Relaxed structures: BaAg2Se2

One point defect at a time was put into BaAg2Se2: Ag vacancy; Ag interstitial; H interstitial. The perfect cell has 25 atoms. Its lattice was held, and the atoms relaxed.

A neutral Ag vacancy in BaAg2Se2 (I4/mmm), 25-atom cell, relaxed in PBE (GPAW):
{"group": "I-4", "cell": {"a": 9.489, "c": 14.158}, "sites": [["Ag", "2c", 0, 0.5, 0.25], ["Ag", "8g", 0.0946, 0.1945, 0.2512], ["Ag", "8g", 0.0962, 0.2193, 0.7497], ["Ba", "2b", 0, 0, 0.5], ["Ba", "8g", 0.1011, 0.6989, 0.9991], ["Se", "4e", 0, 0, 0.1222], ["Se", "8g", 0.1011, 0.7031, 0.6211], ["Se", "8g", 0.103, 0.699, 0.376]]}

A neutral Ag interstitial in BaAg2Se2 (I4/mmm), 25-atom cell, relaxed in PBE (GPAW):
26
Lattice="-4.2436 -8.4873 0 -8.4873 4.2436 0 6.3655 2.1218 -7.0791" pbc="T T T"
Ba -2.027 -2.237 -6.953
Ba 2.241 -2.211 -7.028
Ba -2.049 6.225 -7.026
Se -4.148 4.127 -5.462
Se -4.154 -4.474 -5.262
Se 0.167 -4.33 -5.325
Se -4.218 -0.144 -5.328
Se 0.102 0 -5.264
Ag -1.24 1.884 -3.856
Ag 1.449 2.125 -3.868
Ag -1.867 -3.751 -3.625
Ag -4.485 -2.439 -3.595
Ag 0.436 -2.032 -3.597
Ag -2.183 -0.723 -3.626
Ag -6.267 -0.113 -3.453
Ag -8.515 -1.933 -3.382
Ag -4.015 1.702 -3.385
Ag -6.837 -4.225 -3.313
Ag -5.693 3.992 -3.307
Se -6.263 -2.242 -1.607
Se -6.277 2.011 -1.605
Se -2.024 -2.237 -1.502
Se -6.294 -6.398 -1.412
Se -10.49 -2.317 -1.413
Ba -8.419 -0.126 -0.122
Ba -4.12 -0.106 -0.129

A neutral H interstitial in BaAg2Se2 (I4/mmm), 25-atom cell, relaxed in PBE (GPAW):
26
Lattice="-4.2436 -8.4873 0 -8.4873 4.2436 0 6.3655 2.1218 -7.0791" pbc="T T T"
Ba 2.108 -6.36 -7.069
Ba -2.195 2.034 -7.013
Se -4.217 4.304 -5.607
Se -0.053 -4.258 -5.35
Se -4.294 -4.248 -5.312
Se 0.046 -0.023 -5.267
Se -4.307 0.06 -5.247
Ag -6.462 -4.258 -3.556
Ag -8.527 -2.137 -3.568
Ag -2.145 -4.255 -3.548
Ag -4.303 -2.147 -3.533
Ag -0.004 -2.148 -3.506
Ag -6.428 -0.009 -3.48
Ag -2.138 -0.039 -3.527
Ag 2.127 -0.006 -3.518
Ag -4.319 2.142 -3.505
Ag -0.04 2.14 -3.507
H -4.682 3.831 -2.865
Se -2.185 -6.358 -1.663
Se -6.447 -2.179 -1.694
Se -2.204 -2.16 -1.731
Se -2.14 2.06 -1.695
Se -6.552 1.96 -1.541
Ba -8.556 -4.325 -0.131
Ba -4.317 -4.251 -0.014
Ba -4.293 -0.019 -0.001
